Relaxed structures: KBiHf2O6

Biaxial strain was applied to KBiHf2O6 in the (100) plane. Positive strain is tensile. Indices refer to the conventional cell of the ordered crystal (Amm2). The atoms and the rest of the lattice relaxed, so that the only stress is the imposed one.

KBiHf2O6 (Amm2), -1.5% biaxial strain in the (100) plane, relaxed in PBEsol (VASP):
{"group": "Amm2", "cell": {"a": 8.299, "b": 5.663, "c": 5.801}, "sites": [["Bi", "2a", 0, 0, 0.9125], ["Hf", "4c", 0.2567, 0, 0.5003], ["K", "2b", 0.5, 0, 0.9976], ["O", "2a", 0, 0, 0.5371], ["O", "2b", 0.5, 0, 0.5043], ["O", "8f", 0.2255, 0.2348, 0.7764]]}

KBiHf2O6 (Amm2), -0.75% biaxial strain in the (100) plane, relaxed in PBEsol (VASP):
{"group": "Amm2", "cell": {"a": 8.26, "b": 5.706, "c": 5.845}, "sites": [["Bi", "2b", 0.5, 0, 0.0889], ["Hf", "4c", 0.244, 0, 0.5003], ["K", "2a", 0, 0, 0.0032], ["O", "2a", 0, 0, 0.4949], ["O", "2b", 0.5, 0, 0.4615], ["O", "8f", 0.2741, 0.235, 0.2233]]}

KBiHf2O6 (Amm2), +0.75% biaxial strain in the (100) plane, relaxed in PBEsol (VASP):
{"group": "Amm2", "cell": {"a": 8.188, "b": 5.792, "c": 5.933}, "sites": [["Bi", "2b", 0.5, 0, 0.0915], ["Hf", "4c", 0.2454, 0, 0.5022], ["K", "2a", 0, 0, 0.0059], ["O", "2a", 0, 0, 0.4927], ["O", "2b", 0.5, 0, 0.4582], ["O", "8f", 0.2738, 0.2354, 0.2224]]}

KBiHf2O6 (Amm2), +1.5% biaxial strain in the (100) plane, relaxed in PBEsol (VASP):
{"group": "Amm2", "cell": {"a": 8.154, "b": 5.835, "c": 5.977}, "sites": [["Bi", "2a", 0, 0, 0.9072], ["Hf", "4c", 0.254, 0, 0.4965], ["K", "2b", 0.5, 0, 0.9922], ["O", "2a", 0, 0, 0.5436], ["O", "2b", 0.5, 0, 0.5088], ["O", "8f", 0.2263, 0.2358, 0.7782]]}

KBiHf2O6 (Amm2), +1.5% biaxial strain in the (100) plane, other dimensions held, relaxed in PBEsol (VASP):
{"group": "Amm2", "cell": {"a": 8.223, "b": 5.835, "c": 5.977}, "sites": [["Bi", "2a", 0, 0, 0.9055], ["Hf", "4c", 0.2545, 0, 0.4975], ["K", "2b", 0.5, 0, 0.9925], ["O", "2a", 0, 0, 0.5426], ["O", "2b", 0.5, 0, 0.5072], ["O", "8f", 0.2263, 0.2356, 0.7788]]}
